Computed properties of TaVWN3 (Amm2)

The starting structure is that of WN (P-6m2), with 1/3 of the W replaced by Ta and 1/3 of the W replaced by V in one ordered arrangement.

Method
The geometry is from r2SCAN (VASP, 520 eV cutoff) under symmetry constraints. Values from the machine-learned potential PET-OMAD-S follow a separate relaxation.

Computing times, on virtual CPUs of a shared AMD EPYC server
Method | k-points | One run
r2SCAN (VASP) | 13×13×13 | not given
r2SCAN (GPAW) | 13×13×13 | 25 min on 8 CPUs
LAK (VASP) | 13×13×13 | not given
PET-OMAD-S | n/a | under 1 s on 1 CPU
One run is the wall time to compute the 6-atom cell from scratch, at fixed geometry with those k-points, plus any analysis of its bands, orbitals and charges, which differs between methods.

The density of states is a broadened average over interpolated bands, and can be 20% or more from the value at the Fermi level itself.

Structure
The crystal is orthorhombic (Amm2). Its primitive cell in JSON:
{"lattice_angstrom": [[0.0, -2.8625, 0.0], [2.8078, 0.0, 0.0], [0.0, 1.4313, 7.4008]], "species": ["N", "N", "N", "V", "Ta", "W"], "fractional": [[0.4474, 0.0, 0.8948], [0.7766, 0.0, 0.5532], [0.1084, 0.0, 0.2169], [0.0008, 0.5, 0.0016], [0.3367, 0.5, 0.6734], [0.6634, 0.5, 0.3268]]}

Stability
At 0 K, PET-OMAD-S finds no imaginary vibration in a supercell of 24 atoms.

Properties
Property | r2SCAN | PET-OMAD-S
Formation energy (eV/atom) | −0.970 | −1.031
Volume per atom (Å³) | 9.91 | 9.75
Bulk modulus (GPa) | n/a | 331
Density of states at E_F (states/eV per atom) | 0.41 | n/a

It has no band gap in r2SCAN, and the states at the Fermi level are mainly V d and W d.